ScZrZn2 (Amm2)

This crystal was built from MgZrZn2 (Amm2) by replacing Mg by Sc.

We optimised the atoms and lattice with plane-wave PBEsol in our DFT code, keeping the symmetry. For comparison we relaxed it with the machine-learned potential PET-OMAD-S.

Computing times, on virtual CPUs of a shared AMD EPYC server
Method | k-points | One run
PBEsol (our DFT code) | 8×12×12 | 73 s on 1 CPU
r2SCAN (our DFT code) | 8×12×12 | 1.8 min on 1 CPU
HSE06 (our DFT code) | 7×10×10 | 2.6 min on 4 CPUs
HSEsol (our DFT code) | 7×10×10 | 85 s on 4 CPUs
PET-OMAD-S | n/a | under 1 s on 1 CPU
One run is the wall time to compute the 4-atom cell from scratch, at fixed geometry with those k-points, plus any analysis of its bands, orbitals and charges, which differs between methods.

The plasma energy is the unscreened one, from the bands' slopes on the Fermi surface, which was sampled on a fine grid of its own, and not on the k-mesh. It is not the plasmon's energy, which is shifted by transitions between bands. Among metals that have been measured, Drude fits to optical data mostly come within 10% of such values for simple and noble metals. They are up to about 40% lower for transition metals and their compounds, and lower still for strongly correlated ones. The mean over directions is a root mean square. The product ρλ of resistivity and mean free path follows from the Fermi surface alone, which was sampled on a fine grid of its own, and not on the k-mesh. It assumes one mean free path λ for all electrons, and gives neither ρ nor λ by itself. The smaller it is, the less resistivity a thin film's or wire's surfaces add. As a guide to real films it is rough: among metals that have been measured, fits to resistivity against thickness match it for some, and are larger for most, at times tenfold. The mean over directions is a harmonic one.

data_ScZrZn2
_symmetry_space_group_name_H-M 'Amm2'
_symmetry_Int_Tables_number 38
_cell_length_a 4.21
_cell_length_b 3.269
_cell_length_c 10.619
_cell_angle_alpha 90
_cell_angle_beta 90
_cell_angle_gamma 90
loop_
_atom_site_label
_atom_site_fract_x
_atom_site_fract_y
_atom_site_fract_z
Sc1 0 0 0.0043
Zn1 0 0 0.7318
Zn2 0.5 0 0.5906
Zr1 0.5 0 0.3236

Property | Method and value
Formation energy (eV/atom) | PBEsol gives −0.268, PET-OMAD-S gives −0.276
Volume per atom (Å³) | PBEsol gives 18.27, PET-OMAD-S gives 18.24
Drude plasma energy (mean over directions), in eV | PBEsol gives 3.08
Resistivity times mean free path, ρλ (mean over directions), in 10⁻¹⁶ Ω m² | PBEsol gives 15.1

It has no band gap in PBEsol, and the states at the Fermi level are mainly Zr d and Sc d. It has none in HSE06 or HSEsol either.

At 0 K, PBEsol finds an imaginary vibration in a supercell of 192 atoms, which may only come from too few k-points, though PBEsol in the program VASP finds no imaginary vibration at the zone centre.